Relaxed structures: Y3SeS2

One point defect at a time was put into Y3SeS2: Y vacancy (next to 6 S); S interstitial; N interstitial. The perfect cell has 24 atoms. Its lattice was held, and the atoms relaxed.

A neutral Y vacancy (next to 6 S) in Y3SeS2 (P-3m1), 24-atom cell, relaxed in r2SCAN:
{"group": "P-3m1", "cell": {"a": 7.922, "c": 9.719}, "sites": [["S", "2d", "1/3", "2/3", 0.84], ["S", "6i", 0.1678, 0.3356, 0.1627], ["Se", "1b", 0, 0, 0.5], ["Se", "3f", 0, 0.5, 0.5], ["Y", "2d", "1/3", "2/3", 0.3249], ["Y", "3e", 0, 0.5, 0], ["Y", "6i", 0.1675, 0.3351, 0.6827]]}

A neutral Y vacancy (next to 6 S) in Y3SeS2 (P-3m1), 24-atom cell, relaxed in PBEsol:
{"group": "P-3m1", "cell": {"a": 7.822, "c": 9.611}, "sites": [["S", "2d", "1/3", "2/3", 0.8399], ["S", "6i", 0.1664, 0.3329, 0.1612], ["Se", "1b", 0, 0, 0.5], ["Se", "3f", 0, 0.5, 0.5], ["Y", "2d", "1/3", "2/3", 0.3229], ["Y", "3e", 0, 0.5, 0], ["Y", "6i", 0.1674, 0.3347, 0.6825]]}

A neutral S interstitial in Y3SeS2 (P-3m1), 24-atom cell, relaxed in r2SCAN:
{"group": "P3m1", "cell": {"a": 7.922, "c": 9.719}, "sites": [["S", "1a", 0, 0, 0.125], ["S", "1a", 0, 0, 0.4113], ["S", "1c", "2/3", "1/3", 0.8389], ["S", "3d", 0.0044, 0.5022, 0.1599], ["S", "3d", 0.1631, 0.3262, 0.8393], ["Se", "1b", "1/3", "2/3", 0.5027], ["Se", "3d", 0.378, 0.189, 0.5147], ["Y", "1a", 0, 0, 0.6731], ["Y", "1b", "1/3", "2/3", 0.996], ["Y", "1c", "2/3", "1/3", 0.3073], ["Y", "3d", 0.0006, 0.5003, 0.6917], ["Y", "3d", 0.1693, 0.3387, 0.3157], ["Y", "3d", 0.3444, 0.1722, 0.9976]]}

A neutral S interstitial in Y3SeS2 (P-3m1), 24-atom cell, relaxed in PBEsol:
{"group": "P3m1", "cell": {"a": 7.822, "c": 9.611}, "sites": [["S", "1a", 0, 0, 0.1302], ["S", "1a", 0, 0, 0.4149], ["S", "1c", "2/3", "1/3", 0.8392], ["S", "3d", 0.0043, 0.5021, 0.1585], ["S", "3d", 0.1635, 0.327, 0.8401], ["Se", "1b", "1/3", "2/3", 0.5034], ["Se", "3d", 0.3783, 0.1892, 0.5123], ["Y", "1a", 0, 0, 0.6772], ["Y", "1b", "1/3", "2/3", 0.996], ["Y", "1c", "2/3", "1/3", 0.3047], ["Y", "3d", 0.0011, 0.5006, 0.6913], ["Y", "3d", 0.17, 0.34, 0.3158], ["Y", "3d", 0.3419, 0.171, 0.9972]]}

A neutral N interstitial in Y3SeS2 (P-3m1), 24-atom cell, relaxed in r2SCAN:
{"group": "P3m1", "cell": {"a": 7.922, "c": 9.719}, "sites": [["N", "1a", 0, 0, 0.2465], ["S", "1b", "1/3", "2/3", 0.8428], ["S", "1c", "2/3", "1/3", 0.1667], ["S", "3d", 0.1863, 0.3726, 0.1525], ["S", "3d", 0.3231, 0.1615, 0.839], ["Se", "1a", 0, 0, 0.534], ["Se", "3d", 0.5046, 0.0093, 0.4969], ["Y", "1a", 0, 0, 0.0204], ["Y", "1b", "1/3", "2/3", 0.3328], ["Y", "1c", "2/3", "1/3", 0.6873], ["Y", "3d", 0.1736, 0.3472, 0.6834], ["Y", "3d", 0.3012, 0.1506, 0.3154], ["Y", "3d", 0.5031, 0.0061, 0.9902]]}

A neutral N interstitial in Y3SeS2 (P-3m1), 24-atom cell, relaxed in PBEsol:
{"group": "P3m1", "cell": {"a": 7.822, "c": 9.611}, "sites": [["N", "1a", 0, 0, 0.2454], ["S", "1b", "1/3", "2/3", 0.8429], ["S", "1c", "2/3", "1/3", 0.167], ["S", "3d", 0.1856, 0.3712, 0.1532], ["S", "3d", 0.3238, 0.1619, 0.8387], ["Se", "1a", 0, 0, 0.5312], ["Se", "3d", 0.5051, 0.0102, 0.4975], ["Y", "1a", 0, 0, 0.018], ["Y", "1b", "1/3", "2/3", 0.3333], ["Y", "1c", "2/3", "1/3", 0.6871], ["Y", "3d", 0.1729, 0.3458, 0.6827], ["Y", "3d", 0.3041, 0.152, 0.3152], ["Y", "3d", 0.5031, 0.0061, 0.9918]]}
